Relaxed structures: ZrRu

In ZrRu, every Zr atom was replaced by Sc or Ti. Each began in the structure of ZrRu, and the atoms and the lattice relaxed within its symmetry.

ZrRu (Pm-3m), relaxed in PBE (VASP):
{"group": "Pm-3m", "cell": {"a": 3.27}, "sites": [["Ru", "1a", 0, 0, 0], ["Zr", "1b", 0.5, 0.5, 0.5]]}

ScRu (Pm-3m), relaxed in PBE (VASP):
{"group": "Pm-3m", "cell": {"a": 3.213}, "sites": [["Ru", "1a", 0, 0, 0], ["Sc", "1b", 0.5, 0.5, 0.5]]}

TiRu (Pm-3m), relaxed in PBE (VASP):
{"group": "Pm-3m", "cell": {"a": 3.08}, "sites": [["Ru", "1a", 0, 0, 0], ["Ti", "1b", 0.5, 0.5, 0.5]]}

TiRu (Pm-3m), held on the lattice of ZrRu, relaxed in PBE (VASP):
{"group": "Pm-3m", "cell": {"a": 3.27}, "sites": [["Ru", "1a", 0, 0, 0], ["Ti", "1b", 0.5, 0.5, 0.5]]}
